Relaxed structures: Y2PtZn5

In Y2PtZn5, one Zn atom in 20 (9-fold site) was replaced by Ni, Ga or Au. All runs used one cell of 32 atoms, in which the atoms and the lattice relaxed.

Y2PtZn5 (P21/m), relaxed in HSE06:
{"group": "P2_1/m", "cell": {"a": 4.085, "b": 9.095, "c": 8.422, "beta": 104.03}, "sites": [["Pt", "2e", 0.4494, 0.75, 0.8987], ["Y", "2a", 0, 0, 0], ["Y", "2e", 0.1833, 0.25, 0.3667], ["Zn", "2e", 0.395, 0.25, 0.7903], ["Zn", "4f", 0.196, 0.6077, 0.3914], ["Zn", "4f", 0.3549, 0.5209, 0.7102]]}

Ni substituting for Zn (9-fold site) in Y2PtZn5 (P21/m), 1 in 20, relaxed in r2SCAN:
32
Lattice="-8.1897 0.0003 -0.0001 -2.0471 -8.0118 -0.0301 4.0949 0.0333 8.9094" pbc="T T T"
Y -2.068 -8.004 -0.03
Zn -8.204 -5.632 0.162
Zn -4.081 -5.603 0.154
Zn -8.173 -3.092 0.958
Zn -4.108 -3.077 0.968
Pt -8.204 -7.202 2.212
Pt -4.08 -7.188 2.186
Y -6.143 -5.044 2.186
Y -2.049 -4.973 2.222
Zn -2.043 -1.694 2.206
Zn -6.142 -1.727 2.29
Zn -4.186 -3.093 3.519
Zn 0.093 -3.084 3.507
Zn -4.091 -5.683 4.262
Zn -0.007 -5.631 4.264
Y -4.142 -0.024 4.456
Y 0.039 -0.028 4.45
Zn -2.046 -2.402 4.589
Ni -6.141 -2.293 4.667
Zn -6.133 -4.771 5.314
Zn -2.059 -4.934 5.438
Y -4.122 -2.953 6.641
Y 0.029 -2.964 6.64
Pt -2.051 -0.801 6.635
Zn -4.106 -6.288 6.675
Zn 0.009 -6.259 6.671
Pt 2.052 -0.77 6.703
Zn -2.055 -4.865 7.938
Zn 2.054 -4.914 7.87
Zn 2.048 -2.373 8.726
Zn -2.045 -2.311 8.721
Y -2.023 -7.976 8.864

Ni substituting for Zn (9-fold site) in Y2PtZn5 (P21/m), 1 in 20, relaxed in PBEsol:
32
Lattice="-8.0685 0.0007 -0.0002 -2.0165 -7.9775 -0.027 4.0344 0.0296 8.874" pbc="T T T"
Zn -8.085 -5.627 0.173
Zn -4.019 -5.596 0.162
Zn -8.048 -3.104 0.955
Zn -4.05 -3.087 0.968
Pt -8.086 -7.188 2.202
Pt -4.016 -7.176 2.175
Y -6.05 -5.043 2.182
Y -2.02 -4.965 2.219
Zn -2.012 -1.71 2.201
Zn -6.051 -1.737 2.281
Zn -4.127 -3.115 3.514
Zn 0.096 -3.101 3.5
Zn -4.03 -5.686 4.24
Zn -0.007 -5.629 4.239
Y -4.082 -0.035 4.429
Y 0.04 -0.034 4.431
Zn -2.015 -2.383 4.579
Ni -6.05 -2.261 4.662
Zn -6.04 -4.727 5.286
Zn -2.029 -4.886 5.414
Zn 0.012 -6.215 6.643
Y -4.063 -2.92 6.615
Y 0.031 -2.934 6.614
Pt -2.019 -0.783 6.604
Zn -4.048 -6.246 6.651
Pt 2.021 -0.75 6.685
Zn 2.026 -4.866 7.841
Zn -2.026 -4.814 7.914
Zn -2.014 -2.277 8.68
Zn 2.018 -2.35 8.687
Y -1.991 -7.943 8.832
Y 1.995 -7.939 8.845

Ni substituting for Zn (9-fold site) in Y2PtZn5 (P21/m), 1 in 20, relaxed in HSE06:
32
Lattice="-8.0947 -0.0002 0.0009 -2.0239 -8.1659 -0.0221 4.0464 0.0248 9.1053" pbc="T T T"
Y -2.063 -8.154 -0.014
Zn -8.113 -5.829 0.192
Zn -4.032 -5.766 0.17
Zn -8.063 -3.23 0.952
Zn -4.074 -3.201 0.984
Pt -4.022 -7.347 2.226
Pt -8.122 -7.352 2.286
Y -6.068 -5.23 2.255
Y -2.03 -5.132 2.293
Zn -6.074 -1.745 2.347
Zn -2.01 -1.724 2.254
Zn -4.158 -3.23 3.624
Zn 0.111 -3.202 3.591
Zn -4.044 -5.895 4.36
Zn -0.009 -5.79 4.367
Y -4.124 -0.054 4.546
Y 0.064 -0.047 4.558
Zn -2.022 -2.399 4.691
Ni -6.072 -2.291 4.769
Zn -6.048 -4.801 5.412
Zn -2.052 -4.966 5.561
Zn -4.068 -6.43 6.833
Zn 0.016 -6.386 6.823
Y 0.047 -2.954 6.767
Y -4.093 -2.921 6.774
Pt -2.023 -0.807 6.765
Pt 2.023 -0.76 6.87
Zn -2.046 -4.887 8.142
Zn 2.041 -4.941 8.066
Zn 2.02 -2.371 8.914
Zn -2.019 -2.278 8.89
Y -1.982 -8.139 9.074

Ga substituting for Zn (9-fold site) in Y2PtZn5 (P21/m), 1 in 20, relaxed in r2SCAN:
32
Lattice="-8.268 0.0005 0 -2.0665 -8.0147 -0.0006 4.134 0.0004 8.8929" pbc="T T T"
Y -0.003 -0.002 0
Zn -8.27 -5.613 0.173
Zn -4.133 -5.606 0.179
Zn -8.272 -3.063 0.979
Zn -4.128 -3.057 0.979
Pt -8.267 -7.184 2.213
Pt -4.133 -7.185 2.219
Y -6.202 -4.997 2.214
Y -2.066 -4.993 2.226
Zn -6.198 -1.687 2.211
Zn -2.067 -1.695 2.232
Zn -4.13 -3.079 3.481
Zn -0.002 -3.086 3.483
Zn -4.133 -5.619 4.265
Zn -0.002 -5.643 4.265
Y -6.18 -8.009 4.44
Y -0.02 -0.003 4.436
Ga -6.2 -2.374 4.64
Zn -2.066 -2.408 4.627
Zn -6.204 -4.941 5.408
Zn -2.065 -4.948 5.412
Zn -4.142 -6.323 6.667
Zn 0.007 -6.317 6.673
Y -4.126 -3.023 6.68
Y -0.007 -3.027 6.681
Pt -2.069 -0.831 6.671
Pt 2.068 -0.818 6.668
Zn -2.068 -4.949 7.921
Zn 2.066 -4.946 7.923
Zn -2.066 -2.397 8.721
Zn 2.068 -2.387 8.715
Y -2.064 -8.013 8.876

Ga substituting for Zn (9-fold site) in Y2PtZn5 (P21/m), 1 in 20, relaxed in PBEsol:
32
Lattice="-8.1882 0.0008 -0.0001 -2.0462 -7.954 0.0005 4.0942 -0.0009 8.8366" pbc="T T T"
Y -0.001 -0.002 0.002
Zn -8.19 -5.578 0.18
Zn -4.093 -5.575 0.186
Zn -8.192 -3.055 0.971
Zn -4.088 -3.053 0.968
Pt -8.186 -7.143 2.199
Pt -4.093 -7.144 2.207
Y -6.142 -4.969 2.201
Y -2.045 -4.964 2.213
Zn -6.139 -1.696 2.198
Zn -2.046 -1.703 2.218
Zn -4.089 -3.071 3.461
Zn -0.003 -3.081 3.466
Zn -4.093 -5.581 4.231
Zn -0.001 -5.609 4.231
Y -6.118 -7.949 4.411
Y -0.022 -0.003 4.405
Zn -2.047 -2.381 4.606
Ga -6.14 -2.348 4.618
Zn -6.145 -4.888 5.373
Zn -2.043 -4.894 5.374
Zn -4.103 -6.256 6.625
Zn 0.007 -6.25 6.631
Y -4.086 -2.992 6.637
Y -0.007 -2.994 6.638
Pt -2.05 -0.813 6.63
Pt 2.049 -0.799 6.628
Zn -2.047 -4.896 7.874
Zn 2.046 -4.892 7.877
Zn -2.046 -2.373 8.658
Zn 2.048 -2.363 8.653
Y -2.046 -7.953 8.824

Ga substituting for Zn (9-fold site) in Y2PtZn5 (P21/m), 1 in 20, relaxed in HSE06:
32
Lattice="-8.2998 0.0003 -0.0002 -2.0746 -8.0973 0.0037 4.1501 -0.0043 9.0165" pbc="T T T"
Y 0.001 -0.002 0.001
Zn -8.303 -5.703 0.184
Zn -4.148 -5.702 0.192
Zn -8.305 -3.122 0.994
Zn -4.143 -3.117 0.992
Pt -8.298 -7.26 2.242
Y -6.225 -5.097 2.246
Pt -4.147 -7.264 2.25
Y -2.074 -5.089 2.265
Zn -6.222 -1.696 2.256
Zn -2.076 -1.705 2.268
Zn -4.151 -3.146 3.548
Zn 0.004 -3.154 3.551
Zn -4.149 -5.721 4.318
Zn -0.002 -5.744 4.319
Y -4.131 -0.004 4.501
Y -0.018 -0.013 4.492
Ga -6.224 -2.367 4.714
Zn -2.075 -2.403 4.698
Zn -2.073 -4.966 5.477
Zn -6.229 -4.948 5.466
Zn -4.163 -6.406 6.762
Zn 0.013 -6.398 6.767
Y -4.142 -3.008 6.77
Y -0.007 -3.012 6.771
Pt -2.078 -0.843 6.766
Pt 2.077 -0.828 6.757
Zn -2.074 -4.971 8.038
Zn 2.073 -4.97 8.038
Zn -2.074 -2.387 8.842
Zn 2.076 -2.376 8.829
Y -2.074 -8.099 8.999

Au substituting for Zn (9-fold site) in Y2PtZn5 (P21/m), 1 in 20, relaxed in r2SCAN:
32
Lattice="-8.2386 0.0019 -0.0007 -2.0577 -8.0225 -0.0343 4.12 0.037 8.9809" pbc="T T T"
Zn -8.227 -5.658 0.163
Zn -4.129 -5.626 0.162
Zn -8.226 -3.107 0.927
Zn -4.128 -3.092 0.945
Zn -6.184 -1.664 2.142
Pt -4.129 -7.189 2.226
Y -6.174 -5.006 2.238
Y -2.062 -5.05 2.207
Zn -2.056 -1.691 2.228
Pt -8.228 -7.174 2.253
Zn -0.077 -3.102 3.439
Zn -4.038 -3.116 3.458
Zn -4.115 -5.658 4.303
Zn -0.001 -5.613 4.306
Y -4.14 0.017 4.499
Y 0.022 0.014 4.512
Au -6.179 -2.373 4.615
Zn -2.056 -2.328 4.667
Zn -6.168 -4.966 5.498
Zn -2.069 -4.895 5.454
Zn -4.103 -6.28 6.729
Zn -0.016 -6.232 6.726
Y -4.134 -2.961 6.716
Y 0.019 -2.972 6.718
Pt -2.053 -0.782 6.71
Pt 2.06 -0.72 6.847
Zn -2.065 -4.886 7.985
Zn 2.068 -4.896 8.016
Zn 2.06 -2.376 8.805
Zn -2.056 -2.348 8.753
Y 0.028 0.038 8.975
Y 4.091 0.036 8.963

Au substituting for Zn (9-fold site) in Y2PtZn5 (P21/m), 1 in 20, relaxed in PBEsol:
32
Lattice="-8.1181 0.0027 -0.0008 -2.0269 -7.9872 -0.0275 4.0598 0.029 8.9441" pbc="T T T"
Y -4.037 -0.001 -0.001
Zn -8.105 -5.656 0.176
Zn -4.07 -5.63 0.174
Zn -8.107 -3.123 0.917
Zn -4.065 -3.111 0.936
Zn -6.093 -1.679 2.138
Pt -4.072 -7.176 2.225
Y -6.084 -4.998 2.236
Y -2.032 -5.047 2.204
Zn -2.026 -1.704 2.219
Pt -8.104 -7.161 2.25
Zn -3.978 -3.132 3.447
Zn -0.075 -3.116 3.426
Zn -4.054 -5.65 4.282
Zn -0.001 -5.602 4.285
Y -4.083 0.015 4.483
Y 0.025 0.012 4.494
Au -6.088 -2.351 4.608
Zn -2.025 -2.303 4.655
Zn -2.04 -4.846 5.43
Zn -6.077 -4.921 5.478
Zn -4.04 -6.239 6.706
Zn -0.017 -6.196 6.703
Y -4.072 -2.933 6.689
Y 0.019 -2.948 6.691
Pt -2.021 -0.767 6.685
Pt 2.028 -0.71 6.811
Zn 2.038 -4.856 7.995
Zn -2.035 -4.844 7.96
Zn -2.025 -2.324 8.712
Zn 2.031 -2.347 8.76
Y 4.037 0.028 8.932

Au substituting for Zn (9-fold site) in Y2PtZn5 (P21/m), 1 in 20, relaxed in HSE06:
32
Lattice="-8.1489 0.0003 -0.0008 -2.0369 -8.1933 -0.0127 4.0753 0.0136 9.1545" pbc="T T T"
Zn -8.138 -5.866 0.192
Zn -4.088 -5.809 0.182
Zn -8.13 -3.248 0.933
Zn -4.088 -3.224 0.968
Zn -6.119 -1.69 2.217
Pt -4.087 -7.363 2.268
Pt -8.137 -7.346 2.318
Y -6.106 -5.195 2.306
Y -2.042 -5.231 2.268
Zn -2.036 -1.715 2.286
Zn -0.066 -3.237 3.528
Zn -4.003 -3.264 3.565
Zn -4.068 -5.871 4.388
Zn -0.006 -5.791 4.397
Y -4.114 0 4.591
Y 0.039 -0.005 4.597
Au -6.113 -2.391 4.721
Zn -2.032 -2.331 4.769
Zn -6.092 -5.012 5.593
Zn -2.059 -4.944 5.554
Y -4.096 -2.958 6.847
Y 0.025 -2.99 6.845
Pt -2.022 -0.801 6.843
Zn -4.046 -6.452 6.867
Zn -0.026 -6.406 6.863
Pt 2.028 -0.744 6.982
Zn 2.053 -4.96 8.191
Zn -2.055 -4.933 8.171
Zn -2.031 -2.336 8.923
Zn 2.036 -2.384 8.975
Y 1.999 -8.177 9.122
Y 0.038 0.011 9.151
